Relaxed structures: TiTaAl2C4

Films of TiTaAl2C4 with (010) faces were cut to different thicknesses. Each has the bulk's composition, and bare surfaces. Indices refer to the conventional cell of the ordered crystal (C2/m). On the hexagonal axes of the simpler crystal in which Ti and Ta aren't told apart, (010) is of the type {11-20}. The in-plane lattice was held at the bulk's, and all atoms relaxed.

TiTaAl2C4 (C2/m), relaxed in PBEsol (GPAW):
{"group": "C2/m", "cell": {"a": 9.987, "b": 3.086, "c": 5.339, "beta": 100.18}, "sites": [["Al", "4i", 0.2488, 0.5, 0.745], ["C", "4i", 0.1245, 0.5, 0.3766], ["C", "4i", 0.1258, 0, 0.8729], ["Ta", "2b", 0, 0.5, 0], ["Ti", "2c", 0, 0, 0.5]]}

The (010) surface of TiTaAl2C4 (C2/m), 4.6 Å film, relaxed in r2SCAN (VASP):
24
Lattice="5.3517 -0.0016 0 -1.7685 9.8739 0 0 0 16.0869" pbc="T T F"
C 1.791 1.241 6.434
C 1.792 8.631 6.434
C -0.024 3.659 6.49
C 3.607 6.213 6.49
Ta 0 0 6.576
Ti 1.792 4.936 6.6
Al 3.549 2.436 6.673
Al 0.034 7.437 6.673
Ti 2.676 -0.001 8.043
C 4.466 1.153 8.043
Al 0.919 2.48 8.043
C 2.625 3.755 8.043
Ta -0.884 4.937 8.043
C 0.958 6.118 8.043
Al 2.664 7.392 8.043
C -0.883 8.719 8.043
Al 3.549 2.436 9.414
Al 0.034 7.437 9.414
Ta 0 0 9.511
Ti 1.792 4.936 9.487
C -0.024 3.659 9.597
C 3.607 6.213 9.597
C 1.791 1.241 9.653
C 1.792 8.631 9.653

The (010) surface of TiTaAl2C4 (C2/m), 4.6 Å film, relaxed in PBEsol (GPAW):
24
Lattice="5.3389 -0.001 0 -1.7632 9.83 0 0 0 16.0869" pbc="T T F"
C 1.79 1.227 6.432
C 1.785 8.602 6.432
C -0.018 3.651 6.487
C 3.593 6.178 6.487
Ta 0 0 6.579
Ti 1.788 4.914 6.608
Al 3.543 2.428 6.659
Al 0.032 7.401 6.659
Ti 2.669 0 8.043
C 4.459 1.149 8.043
Al 0.917 2.465 8.043
C 2.618 3.743 8.043
Ta -0.882 4.915 8.043
C 0.957 6.086 8.043
Al 2.658 7.364 8.043
C -0.883 8.68 8.043
Al 3.543 2.428 9.428
Al 0.032 7.401 9.428
Ta 0 0 9.508
Ti 1.788 4.914 9.479
C -0.018 3.651 9.599
C 3.593 6.178 9.599
C 1.79 1.227 9.655
C 1.785 8.602 9.655

The (010) surface of TiTaAl2C4 (C2/m), 6.2 Å film, relaxed in r2SCAN (VASP):
32
Lattice="5.3517 -0.0016 0 -1.7685 9.8739 0 0 0 17.6304" pbc="T T F"
C 1.996 0.977 6.354
C 1.587 8.895 6.354
C 0.078 3.63 6.493
C 3.505 6.242 6.493
Ti 1.792 4.936 6.601
Ta 0 0 6.679
Al 3.577 2.402 6.698
Al 0.006 7.47 6.698
Ta -0.884 4.937 7.769
C 4.534 1.217 8.028
Al 0.905 2.517 8.033
C 2.651 3.69 7.989
C 0.933 6.182 7.989
Al 2.678 7.355 8.033
C -0.951 8.655 8.028
Ti 2.676 -0.001 8.103
Ti 1.792 4.936 9.528
C 1.817 1.245 9.641
Al 3.562 2.418 9.598
C -0.066 3.718 9.602
C 3.649 6.154 9.602
Al 0.021 7.454 9.598
C 1.766 8.627 9.641
Ta 0 0 9.862
Al 0.89 2.533 10.933
Al 2.693 7.339 10.933
Ti 2.676 -0.001 11.03
Ta -0.884 4.937 10.951
C 4.389 1.305 11.137
C -0.806 8.567 11.137
C 2.471 3.958 11.276
C 1.112 5.914 11.276

The (010) surface of TiTaAl2C4 (C2/m), 6.2 Å film, relaxed in PBEsol (GPAW):
32
Lattice="5.3389 -0.001 0 -1.7632 9.83 0 0 0 17.6304" pbc="T T F"
C 1.866 1.12 6.399
C 1.71 8.709 6.399
C 0.068 3.621 6.48
C 3.507 6.208 6.48
Ti 1.788 4.914 6.626
Ta 0 0 6.682
Al 3.556 2.41 6.694
Al 0.019 7.419 6.694
Ta -0.882 4.915 7.825
Al 0.919 2.472 8.021
C 2.644 3.698 8.014
C 0.932 6.131 8.014
Al 2.656 7.357 8.021
Ti 2.669 0 8.075
C 4.495 1.202 8.051
C -0.919 8.627 8.051
C 1.813 1.216 9.617
Al 3.538 2.442 9.609
C -0.037 3.712 9.58
Ti 1.788 4.914 9.555
C 3.613 6.117 9.58
Al 0.038 7.387 9.609
C 1.762 8.613 9.617
Ta 0 0 9.805
Al 0.901 2.504 10.937
Ta -0.882 4.915 10.948
Al 2.675 7.325 10.937
Ti 2.669 0 11.004
C 4.389 1.293 11.15
C 2.592 3.794 11.231
C 0.984 6.035 11.231
C -0.813 8.536 11.15

The (010) surface of TiTaAl2C4 (C2/m), 7.7 Å film, relaxed in r2SCAN (VASP):
40
Lattice="5.3517 -0.0016 0 -1.7685 9.8739 0 0 0 19.1739" pbc="T T F"
C 1.847 1.174 6.37
C 1.736 8.698 6.37
C 0.044 3.636 6.506
C 3.539 6.236 6.506
Ta 0 0 6.596
Ti 1.792 4.936 6.636
Al 3.552 2.441 6.689
Al 0.031 7.432 6.689
Ta -0.884 4.937 7.944
C 4.494 1.188 8.003
C 2.653 3.718 8.025
C 0.93 6.155 8.025
C -0.911 8.684 8.003
Ti 2.676 -0.001 8.083
Al 0.934 2.5 8.056
Al 2.649 7.372 8.056
Ta 0 0 9.587
C 1.817 1.25 9.587
Al 3.56 2.499 9.587
C -0.021 3.676 9.587
Ti 1.792 4.936 9.587
C 3.604 6.196 9.587
Al 0.023 7.373 9.587
C 1.766 8.622 9.587
Ti 2.676 -0.001 11.09
Al 0.934 2.5 11.118
C 2.653 3.718 11.149
C 0.93 6.155 11.149
Al 2.649 7.372 11.118
C 4.494 1.188 11.171
Ta -0.884 4.937 11.23
C -0.911 8.684 11.171
Al 3.552 2.441 12.485
Ti 1.792 4.936 12.538
Al 0.031 7.432 12.485
Ta 0 0 12.578
C 0.044 3.636 12.668
C 3.539 6.236 12.668
C 1.847 1.174 12.804
C 1.736 8.698 12.804

The (010) surface of TiTaAl2C4 (C2/m), 7.7 Å film, relaxed in PBEsol (GPAW):
40
Lattice="5.3389 -0.001 0 -1.7632 9.83 0 0 0 19.1739" pbc="T T F"
C 1.804 1.2 6.388
C 1.772 8.629 6.388
C 0.041 3.634 6.488
C 3.535 6.195 6.488
Ta 0 0 6.609
Ti 1.788 4.914 6.646
Al 3.538 2.435 6.673
Al 0.038 7.394 6.673
C 4.469 1.19 8.015
Al 0.928 2.475 8.049
C 2.645 3.71 8.034
Ta -0.882 4.915 7.969
C 0.93 6.119 8.034
Al 2.647 7.354 8.049
C -0.893 8.639 8.015
Ti 2.669 0 8.083
Ta 0 0 9.587
C 1.814 1.237 9.587
Al 3.549 2.474 9.587
C -0.022 3.668 9.587
Ti 1.788 4.914 9.587
C 3.597 6.161 9.587
Al 0.026 7.355 9.587
C 1.762 8.592 9.587
Ti 2.669 0 11.091
Al 0.928 2.475 11.125
C 2.645 3.71 11.14
C 0.93 6.119 11.14
Al 2.647 7.354 11.125
C 4.469 1.19 11.159
Ta -0.882 4.915 11.205
C -0.893 8.639 11.159
Al 3.538 2.435 12.501
Ti 1.788 4.914 12.528
Al 0.038 7.394 12.501
Ta 0 0 12.565
C 0.041 3.634 12.686
C 3.535 6.195 12.686
C 1.804 1.2 12.786
C 1.772 8.629 12.786
